Relaxed structures: HfSnSSe3

In HfSnSSe3, one Sn atom in 4 (next to 2 S and 4 Se) was replaced by Ga or Sb. All runs used one cell of 24 atoms, in which the atoms and the lattice relaxed.

HfSnSSe3 (P2/m), relaxed in r2SCAN+D3(BJ) (VASP):
{"group": "P2/m", "cell": {"a": 6.583, "b": 3.73, "c": 12.35, "beta": 91.48}, "sites": [["Hf", "1c", 0, 0, 0.5], ["Hf", "1e", 0.5, 0.5, 0], ["S", "2n", 0.1634, 0.5, 0.6126], ["Se", "2m", 0.3304, 0, 0.3716], ["Se", "2m", 0.3346, 0, 0.872], ["Se", "2n", 0.1733, 0.5, 0.1281], ["Sn", "1a", 0, 0, 0], ["Sn", "1h", 0.5, 0.5, 0.5]]}

HfSnSSe3 (P2/m), relaxed in rev-vdW-DF2 (VASP):
{"group": "P2/m", "cell": {"a": 6.653, "b": 3.731, "c": 12.14, "beta": 91.5}, "sites": [["Hf", "1c", 0, 0, 0.5], ["Hf", "1e", 0.5, 0.5, 0], ["S", "2n", 0.1611, 0.5, 0.6158], ["Se", "2m", 0.3259, 0, 0.3673], ["Se", "2m", 0.336, 0, 0.8679], ["Se", "2n", 0.1793, 0.5, 0.1327], ["Sn", "1a", 0, 0, 0], ["Sn", "1h", 0.5, 0.5, 0.5]]}

Ga substituting for Sn (next to 2 S and 4 Se) in HfSnSSe3 (P2/m), 1 in 4, relaxed in r2SCAN+D3(BJ) (VASP):
24
Lattice="0 -7.4158 0 6.6192 -3.7079 0.1331 0.2545 3.7079 12.005" pbc="T T T"
Se 2.202 -7.416 1.604
Se 2.202 -3.71 1.604
Se 5.445 -9.271 1.67
Se 5.459 -5.563 1.666
S 0.992 -5.563 4.518
Se 4.478 -7.278 4.62
Se 4.478 -3.849 4.62
S 1.219 -1.855 4.625
Hf 0.147 -3.768 5.929
Hf 0.147 0.057 5.929
Sn 3.456 -1.855 6.058
Ga 3.773 -5.563 6.41
Se 2.356 -3.78 7.541
S 5.702 -1.855 7.511
Se 2.356 0.069 7.541
S 5.784 -5.563 7.557
Se 1.372 -1.855 10.43
Se 1.367 1.852 10.432
Se 4.614 -3.709 10.494
Se 4.614 -0.002 10.494
Sn 6.843 -3.713 12.115
Hf 3.539 -1.855 12.057
Sn 6.843 0.002 12.115
Hf 3.536 1.852 12.055

Ga substituting for Sn (next to 2 S and 4 Se) in HfSnSSe3 (P2/m), 1 in 4, relaxed in rev-vdW-DF2 (VASP):
24
Lattice="0 -7.4207 0 6.6814 -3.7103 0.1289 0.2519 3.7103 11.8771" pbc="T T T"
Se 2.233 -7.421 1.624
Se 2.233 -3.713 1.624
Se 5.458 -9.277 1.697
Se 5.476 -5.567 1.69
S 0.994 -5.567 4.447
Se 4.527 -7.265 4.531
Se 4.527 -3.869 4.531
S 1.2 -1.857 4.546
Hf 0.137 -3.772 5.871
Hf 0.137 0.058 5.871
Sn 3.475 -1.857 5.97
Ga 3.806 -5.567 6.365
S 5.842 -5.567 7.512
Se 2.357 -3.775 7.497
S 5.772 -1.857 7.462
Se 2.357 0.061 7.497
Se 4.648 -3.711 10.339
Se 1.431 -1.857 10.265
Se 4.648 -0.002 10.339
Se 1.426 1.854 10.267
Hf 3.571 -1.857 11.929
Hf 3.571 1.854 11.928
Sn 6.905 -3.717 11.976
Sn 6.905 0.003 11.976

Sb substituting for Sn (next to 2 S and 4 Se) in HfSnSSe3 (P2/m), 1 in 4, relaxed in r2SCAN+D3(BJ) (VASP):
{"group": "C2/m", "cell": {"a": 13.202, "b": 7.457, "c": 13.87, "beta": 117.26}, "sites": [["Hf", "4f", 0.25, 0.25, 0.5], ["Hf", "4i", 0.2499, 0, 0.0001], ["S", "4i", 0.2224, 0, 0.612], ["S", "4i", 0.2247, 0.5, 0.6124], ["Sb", "2c", 0, 0, 0.5], ["Se", "4i", 0.0221, 0.5, 0.8718], ["Se", "4i", 0.0222, 0, 0.8719], ["Se", "8j", 0.0227, 0.2526, 0.3699], ["Se", "8j", 0.2316, 0.2501, 0.1278], ["Sn", "2d", 0, 0.5, 0.5], ["Sn", "4g", 0, 0.2498, 0]]}

Sb substituting for Sn (next to 2 S and 4 Se) in HfSnSSe3 (P2/m), 1 in 4, relaxed in rev-vdW-DF2 (VASP):
{"group": "C2/m", "cell": {"a": 13.342, "b": 7.453, "c": 13.738, "beta": 117.83}, "sites": [["Hf", "4f", 0.25, 0.25, 0.5], ["Hf", "4i", 0.2499, 0, 0.0002], ["S", "4i", 0.2251, 0, 0.6151], ["S", "4i", 0.2275, 0.5, 0.6154], ["Sb", "2c", 0, 0, 0.5], ["Se", "4i", 0.0229, 0.5, 0.8673], ["Se", "4i", 0.0229, 0, 0.8675], ["Se", "8j", 0.0225, 0.2528, 0.3654], ["Se", "8j", 0.2343, 0.2502, 0.1318], ["Sn", "2d", 0, 0.5, 0.5], ["Sn", "4g", 0, 0.2497, 0]]}
